Computed properties of WMo3S2Te6 (P-6m2)

The starting structure is that of MoTe2 (P6_3/mmc), with 1/4 of the Mo replaced by W and 1/4 of the Te replaced by S in one ordered arrangement.

We optimised the atoms and lattice with plane-wave rev-vdW-DF2 in VASP, keeping the symmetry.

Computing times, on virtual CPUs of a shared server
Method | k-points | One run
rev-vdW-DF2 (VASP) | 11×11×1 | 2.7 min on 12 CPUs
r2SCAN+rVV10 (VASP) | 11×11×1 | 30 min on 2 CPUs
One run is the wall time to compute the 12-atom cell from scratch, at fixed geometry with those k-points, plus any analysis of its bands, orbitals and charges, which differs between methods.

The formation energy's elemental references include the S8 molecule.

data_WMo3S2Te6
_symmetry_space_group_name_H-M 'P-6m2'
_symmetry_Int_Tables_number 187
_cell_length_a 3.44
_cell_length_b 3.44
_cell_length_c 27.285
_cell_angle_alpha 90
_cell_angle_beta 90
_cell_angle_gamma 120
loop_
_atom_site_label
_atom_site_fract_x
_atom_site_fract_y
_atom_site_fract_z
S1 0.3333 0.6667 0.1842
Mo1 0.6667 0.3333 0.2374
Mo2 0.3333 0.6667 0.5
Te1 0.6667 0.3333 0.0683
Te2 0.3333 0.6667 0.3062
Te3 0.6667 0.3333 0.4321
W1 0.3333 0.6667 0

Property | rev-vdW-DF2
Formation energy (eV/atom) | −0.349
Volume per atom (Å³) | 23.30

It has no band gap in rev-vdW-DF2.